Relaxed structures: C6H11F6N2P

Hydrostatic pressure was applied to C6H11F6N2P. The atoms and the lattice relaxed at each pressure.

C6H11F6N2P (P21/c), relaxed in r2SCAN+D3(BJ) (our DFT code) (doubtful: two programs disagree under rVV10):
{"group": "P2_1/c", "cell": {"a": 8.512, "b": 8.654, "c": 13.312, "beta": 100.04}, "sites": [["C", "4e", 0.1377, 0.7159, 0.4742], ["C", "4e", 0.1758, 0.631, 0.575], ["C", "4e", 0.1934, 0.6008, 0.3128], ["C", "4e", 0.3196, 0.005, 0.6729], ["C", "4e", 0.406, 0.6733, 0.4216], ["C", "4e", 0.4558, 0.612, 0.3385], ["F", "4e", 0.0719, 0.0763, 0.3924], ["F", "4e", 0.1285, 0.2383, 0.7814], ["F", "4e", 0.2197, 0.2116, 0.953], ["F", "4e", 0.2475, 0.0253, 0.2843], ["F", "4e", 0.3391, 0.0514, 0.4552], ["F", "4e", 0.3953, 0.238, 0.3453], ["H", "4e", 0.0157, 0.6946, 0.4362], ["H", "4e", 0.0718, 0.5785, 0.2783], ["H", "4e", 0.0925, 0.666, 0.6241], ["H", "4e", 0.1522, 0.6598, 0.9839], ["H", "4e", 0.1669, 0.5065, 0.5634], ["H", "4e", 0.1967, 0.0185, 0.6352], ["H", "4e", 0.2963, 0.657, 0.6144], ["H", "4e", 0.3765, 0.1174, 0.6845], ["H", "4e", 0.3851, 0.5664, 0.1275], ["H", "4e", 0.4271, 0.0958, 0.1796], ["H", "4e", 0.4724, 0.7219, 0.4904], ["N", "4e", 0.242, 0.6653, 0.4037], ["N", "4e", 0.3213, 0.5683, 0.2715], ["P", "4e", 0.2337, 0.1564, 0.369]]}

C6H11F6N2P (P21/c), relaxed in rVV10 (our DFT code) (doubtful: two programs disagree under rVV10):
{"group": "P2_1/c", "cell": {"a": 8.526, "b": 8.614, "c": 13.433, "beta": 99.95}, "sites": [["C", "4e", 0.1368, 0.7136, 0.475], ["C", "4e", 0.1764, 0.628, 0.5757], ["C", "4e", 0.1938, 0.6011, 0.3129], ["C", "4e", 0.3206, 0.0049, 0.6727], ["C", "4e", 0.4073, 0.6723, 0.4221], ["C", "4e", 0.4574, 0.6124, 0.3387], ["F", "4e", 0.0687, 0.0696, 0.3919], ["F", "4e", 0.126, 0.2374, 0.7821], ["F", "4e", 0.2171, 0.2135, 0.9556], ["F", "4e", 0.249, 0.022, 0.2831], ["F", "4e", 0.34, 0.0452, 0.4558], ["F", "4e", 0.3972, 0.2395, 0.3471], ["H", "4e", 0.0146, 0.6901, 0.4374], ["H", "4e", 0.0716, 0.5794, 0.2783], ["H", "4e", 0.0926, 0.6627, 0.6248], ["H", "4e", 0.1491, 0.6606, 0.9847], ["H", "4e", 0.1687, 0.502, 0.5644], ["H", "4e", 0.1971, 0.019, 0.6354], ["H", "4e", 0.2973, 0.6556, 0.6147], ["H", "4e", 0.3782, 0.1184, 0.6843], ["H", "4e", 0.3859, 0.5675, 0.1272], ["H", "4e", 0.4248, 0.0961, 0.1792], ["H", "4e", 0.4741, 0.7196, 0.4911], ["N", "4e", 0.2424, 0.6645, 0.4043], ["N", "4e", 0.3224, 0.5693, 0.2713], ["P", "4e", 0.2331, 0.1537, 0.3697]]}

C6H11F6N2P (P21/c), relaxed in r2SCAN+rVV10 (our DFT code):
{"group": "P2_1/c", "cell": {"a": 8.473, "b": 8.587, "c": 13.255, "beta": 100.1}, "sites": [["C", "4e", 0.1363, 0.7175, 0.4743], ["C", "4e", 0.1747, 0.6317, 0.5756], ["C", "4e", 0.1926, 0.6011, 0.3123], ["C", "4e", 0.3194, 0.0056, 0.672], ["C", "4e", 0.4058, 0.6739, 0.4219], ["C", "4e", 0.456, 0.6118, 0.3387], ["F", "4e", 0.0719, 0.0775, 0.3933], ["F", "4e", 0.1282, 0.2373, 0.7805], ["F", "4e", 0.2215, 0.2085, 0.9526], ["F", "4e", 0.2469, 0.024, 0.2843], ["F", "4e", 0.3407, 0.0521, 0.4556], ["F", "4e", 0.3965, 0.2386, 0.344], ["H", "4e", 0.0136, 0.6965, 0.4359], ["H", "4e", 0.0703, 0.5786, 0.2775], ["H", "4e", 0.0914, 0.6674, 0.6251], ["H", "4e", 0.1514, 0.6572, 0.9841], ["H", "4e", 0.1651, 0.5062, 0.5638], ["H", "4e", 0.1959, 0.0195, 0.634], ["H", "4e", 0.2961, 0.6575, 0.6151], ["H", "4e", 0.3771, 0.1188, 0.6835], ["H", "4e", 0.385, 0.5668, 0.1264], ["H", "4e", 0.4261, 0.0951, 0.1792], ["H", "4e", 0.4725, 0.7229, 0.4911], ["N", "4e", 0.2412, 0.6663, 0.4036], ["N", "4e", 0.321, 0.568, 0.2711], ["P", "4e", 0.2344, 0.1573, 0.3688]]}

C6H11F6N2P (P21/c), relaxed in HSE06+D3(BJ) (our DFT code):
{"group": "P2_1/c", "cell": {"a": 8.599, "b": 8.854, "c": 13.458, "beta": 100.13}, "sites": [["C", "4e", 0.1412, 0.7124, 0.4718], ["C", "4e", 0.1779, 0.6295, 0.5714], ["C", "4e", 0.196, 0.6002, 0.3131], ["C", "4e", 0.3193, 0.0039, 0.6754], ["C", "4e", 0.406, 0.6727, 0.4197], ["C", "4e", 0.4547, 0.613, 0.3376], ["F", "4e", 0.0728, 0.0724, 0.3897], ["F", "4e", 0.1284, 0.2397, 0.7855], ["F", "4e", 0.2159, 0.2222, 0.9553], ["F", "4e", 0.2485, 0.0319, 0.2835], ["F", "4e", 0.3359, 0.0488, 0.453], ["F", "4e", 0.3915, 0.2372, 0.3495], ["H", "4e", 0.0204, 0.6917, 0.4342], ["H", "4e", 0.0755, 0.5781, 0.2791], ["H", "4e", 0.0951, 0.6642, 0.6195], ["H", "4e", 0.1549, 0.6661, 0.9816], ["H", "4e", 0.1684, 0.5079, 0.5599], ["H", "4e", 0.1976, 0.0153, 0.6375], ["H", "4e", 0.297, 0.6544, 0.6109], ["H", "4e", 0.373, 0.1149, 0.6875], ["H", "4e", 0.3857, 0.5636, 0.1301], ["H", "4e", 0.4293, 0.098, 0.1804], ["H", "4e", 0.4724, 0.7205, 0.4875], ["N", "4e", 0.2442, 0.6636, 0.4026], ["N", "4e", 0.3217, 0.5691, 0.2721], ["P", "4e", 0.2323, 0.1544, 0.3698]]}

C6H11F6N2P (P21/c), relaxed in LDA (CP2K):
{"group": "P2_1/c", "cell": {"a": 8.3, "b": 8.326, "c": 13.158, "beta": 99.02}, "sites": [["C", "4e", 0.1365, 0.7171, 0.4781], ["C", "4e", 0.1766, 0.6302, 0.5791], ["C", "4e", 0.1919, 0.6062, 0.3127], ["C", "4e", 0.3199, 0.0037, 0.6706], ["C", "4e", 0.4094, 0.6682, 0.4237], ["C", "4e", 0.4599, 0.6076, 0.3381], ["F", "4e", 0.0673, 0.0719, 0.3924], ["F", "4e", 0.1275, 0.2333, 0.7814], ["F", "4e", 0.2169, 0.2074, 0.9547], ["F", "4e", 0.2505, 0.0218, 0.2827], ["F", "4e", 0.3402, 0.0464, 0.4553], ["F", "4e", 0.4001, 0.2429, 0.3455], ["H", "4e", 0.0103, 0.6938, 0.4414], ["H", "4e", 0.0659, 0.5895, 0.2771], ["H", "4e", 0.0904, 0.6647, 0.6307], ["H", "4e", 0.1484, 0.6521, 0.9875], ["H", "4e", 0.1697, 0.0007, 0.0678], ["H", "4e", 0.1932, 0.013, 0.6321], ["H", "4e", 0.3002, 0.659, 0.6184], ["H", "4e", 0.3737, 0.1242, 0.6807], ["H", "4e", 0.3915, 0.5683, 0.1241], ["H", "4e", 0.4192, 0.0864, 0.1809], ["H", "4e", 0.4791, 0.7115, 0.4952], ["N", "4e", 0.2423, 0.6664, 0.406], ["N", "4e", 0.3226, 0.5704, 0.27], ["P", "4e", 0.2339, 0.1566, 0.3692]]}

C6H11F6N2P (P21/c), at 2 GPa, relaxed in r2SCAN+D3(BJ) (our DFT code) (doubtful: two programs disagree under rVV10):
{"group": "P2_1/c", "cell": {"a": 8.256, "b": 8.188, "c": 12.997, "beta": 99.63}, "sites": [["C", "4e", 0.1291, 0.7179, 0.4796], ["C", "4e", 0.1696, 0.6274, 0.582], ["C", "4e", 0.1903, 0.6026, 0.3136], ["C", "4e", 0.3232, 0.005, 0.6706], ["C", "4e", 0.4066, 0.6725, 0.4279], ["C", "4e", 0.4603, 0.6101, 0.3429], ["F", "4e", 0.0698, 0.0714, 0.3921], ["F", "4e", 0.1312, 0.2441, 0.7726], ["F", "4e", 0.2199, 0.201, 0.9473], ["F", "4e", 0.255, 0.0063, 0.286], ["F", "4e", 0.3439, 0.0495, 0.459], ["F", "4e", 0.4036, 0.2363, 0.3405], ["H", "4e", 0.0042, 0.6946, 0.4407], ["H", "4e", 0.0659, 0.58, 0.2775], ["H", "4e", 0.0843, 0.6622, 0.6332], ["H", "4e", 0.1421, 0.6512, 0.9905], ["H", "4e", 0.1629, 0.0039, 0.0698], ["H", "4e", 0.1996, 0.0439, 0.639], ["H", "4e", 0.2931, 0.6564, 0.6216], ["H", "4e", 0.3662, 0.5834, 0.1197], ["H", "4e", 0.4058, 0.1089, 0.6789], ["H", "4e", 0.4184, 0.0914, 0.1741], ["H", "4e", 0.473, 0.7197, 0.4996], ["N", "4e", 0.238, 0.6672, 0.4076], ["N", "4e", 0.3232, 0.5679, 0.2725], ["P", "4e", 0.2375, 0.1524, 0.3667]]}

C6H11F6N2P (P21/c), at 2 GPa, relaxed in rVV10 (our DFT code) (doubtful: two programs disagree under rVV10):
{"group": "P2_1/c", "cell": {"a": 8.291, "b": 8.155, "c": 13.173, "beta": 99.39}, "sites": [["C", "4e", 0.1297, 0.7127, 0.4814], ["C", "4e", 0.1745, 0.6239, 0.5836], ["C", "4e", 0.1907, 0.6025, 0.3148], ["C", "4e", 0.3224, 0.0046, 0.6711], ["C", "4e", 0.4082, 0.6719, 0.4274], ["C", "4e", 0.461, 0.6121, 0.3418], ["F", "4e", 0.0661, 0.0632, 0.3903], ["F", "4e", 0.1302, 0.2461, 0.7721], ["F", "4e", 0.2131, 0.2022, 0.9482], ["F", "4e", 0.2603, 0.0011, 0.2868], ["F", "4e", 0.3427, 0.045, 0.461], ["F", "4e", 0.405, 0.2384, 0.3437], ["H", "4e", 0.0053, 0.6838, 0.4439], ["H", "4e", 0.066, 0.5802, 0.2796], ["H", "4e", 0.0881, 0.6567, 0.6347], ["H", "4e", 0.1371, 0.6545, 0.9914], ["H", "4e", 0.1725, 0.0092, 0.0727], ["H", "4e", 0.1978, 0.0417, 0.6398], ["H", "4e", 0.2972, 0.658, 0.6221], ["H", "4e", 0.3677, 0.5834, 0.1204], ["H", "4e", 0.403, 0.1114, 0.6796], ["H", "4e", 0.4177, 0.0941, 0.1759], ["H", "4e", 0.4756, 0.7182, 0.4986], ["N", "4e", 0.2392, 0.6654, 0.4088], ["N", "4e", 0.3234, 0.5699, 0.2723], ["P", "4e", 0.2365, 0.1491, 0.3676]]}

C6H11F6N2P (P21/c), at 2 GPa, relaxed in r2SCAN+rVV10 (our DFT code):
{"group": "P2_1/c", "cell": {"a": 8.234, "b": 8.143, "c": 12.969, "beta": 99.63}, "sites": [["C", "4e", 0.1281, 0.7189, 0.4797], ["C", "4e", 0.1685, 0.6274, 0.5822], ["C", "4e", 0.19, 0.6031, 0.3134], ["C", "4e", 0.3236, 0.0049, 0.6702], ["C", "4e", 0.4063, 0.6732, 0.4281], ["C", "4e", 0.4605, 0.6104, 0.3431], ["F", "4e", 0.0698, 0.0718, 0.3921], ["F", "4e", 0.1313, 0.2436, 0.7718], ["F", "4e", 0.2207, 0.1993, 0.9469], ["F", "4e", 0.2552, 0.0053, 0.2859], ["F", "4e", 0.3447, 0.0496, 0.459], ["F", "4e", 0.4045, 0.2367, 0.3398], ["H", "4e", 0.0027, 0.6959, 0.4404], ["H", "4e", 0.0652, 0.5801, 0.2771], ["H", "4e", 0.0829, 0.6619, 0.6337], ["H", "4e", 0.1414, 0.6494, 0.9909], ["H", "4e", 0.162, 0.0048, 0.0696], ["H", "4e", 0.1998, 0.0454, 0.6386], ["H", "4e", 0.2925, 0.6564, 0.6219], ["H", "4e", 0.3656, 0.5845, 0.1189], ["H", "4e", 0.4076, 0.1086, 0.6784], ["H", "4e", 0.4175, 0.0915, 0.1737], ["H", "4e", 0.4728, 0.7208, 0.5001], ["N", "4e", 0.2374, 0.6682, 0.4076], ["N", "4e", 0.3234, 0.5682, 0.2723], ["P", "4e", 0.238, 0.1528, 0.3664]]}

C6H11F6N2P (P21/c), at 2 GPa, relaxed in HSE06+D3(BJ) (our DFT code):
{"group": "P2_1/c", "cell": {"a": 8.305, "b": 8.288, "c": 13.073, "beta": 99.76}, "sites": [["C", "4e", 0.1317, 0.7145, 0.4787], ["C", "4e", 0.1712, 0.626, 0.5804], ["C", "4e", 0.1925, 0.6017, 0.3145], ["C", "4e", 0.3232, 0.0046, 0.673], ["C", "4e", 0.4071, 0.6711, 0.4276], ["C", "4e", 0.4599, 0.6101, 0.3432], ["F", "4e", 0.0703, 0.0682, 0.3915], ["F", "4e", 0.1297, 0.2451, 0.7761], ["F", "4e", 0.2182, 0.2086, 0.9496], ["F", "4e", 0.2535, 0.01, 0.2855], ["F", "4e", 0.3418, 0.0462, 0.4577], ["F", "4e", 0.4002, 0.2347, 0.343], ["H", "4e", 0.0077, 0.6908, 0.4399], ["H", "4e", 0.0686, 0.5802, 0.2784], ["H", "4e", 0.0858, 0.6606, 0.6307], ["H", "4e", 0.1432, 0.656, 0.9893], ["H", "4e", 0.1644, 0.0037, 0.0685], ["H", "4e", 0.2002, 0.0432, 0.6416], ["H", "4e", 0.2936, 0.6547, 0.6203], ["H", "4e", 0.3659, 0.5817, 0.1217], ["H", "4e", 0.4049, 0.1077, 0.6815], ["H", "4e", 0.4194, 0.0924, 0.1737], ["H", "4e", 0.4738, 0.7174, 0.4989], ["N", "4e", 0.2399, 0.6652, 0.4077], ["N", "4e", 0.3238, 0.5681, 0.2736], ["P", "4e", 0.2359, 0.1503, 0.3677]]}

C6H11F6N2P (P21/c), at 2 GPa, relaxed in LDA (SIESTA):
{"group": "P2_1/c", "cell": {"a": 8.078, "b": 7.822, "c": 12.829, "beta": 98.57}, "sites": [["C", "4e", 0.1251, 0.7208, 0.4849], ["C", "4e", 0.1676, 0.6257, 0.5882], ["C", "4e", 0.1872, 0.611, 0.3132], ["C", "4e", 0.3222, 0.0038, 0.6672], ["C", "4e", 0.4091, 0.668, 0.4323], ["C", "4e", 0.4648, 0.6057, 0.3427], ["F", "4e", 0.0674, 0.064, 0.3887], ["F", "4e", 0.1359, 0.2424, 0.7677], ["F", "4e", 0.2158, 0.1931, 0.9458], ["F", "4e", 0.2675, 0.5026, 0.7852], ["F", "4e", 0.347, 0.0467, 0.4611], ["F", "4e", 0.413, 0.2435, 0.3405], ["H", "4e", 0.0063, 0.1944, 0.0542], ["H", "4e", 0.0552, 0.5972, 0.274], ["H", "4e", 0.0759, 0.6586, 0.6426], ["H", "4e", 0.1362, 0.6373, 0.9971], ["H", "4e", 0.1669, 0.0164, 0.0752], ["H", "4e", 0.1897, 0.0358, 0.6339], ["H", "4e", 0.2959, 0.6618, 0.6288], ["H", "4e", 0.3763, 0.5876, 0.1143], ["H", "4e", 0.4006, 0.1231, 0.6741], ["H", "4e", 0.4071, 0.0783, 0.1753], ["H", "4e", 0.4801, 0.7083, 0.5095], ["N", "4e", 0.2366, 0.6707, 0.4112], ["N", "4e", 0.3243, 0.5717, 0.2703], ["P", "4e", 0.2415, 0.1519, 0.3656]]}
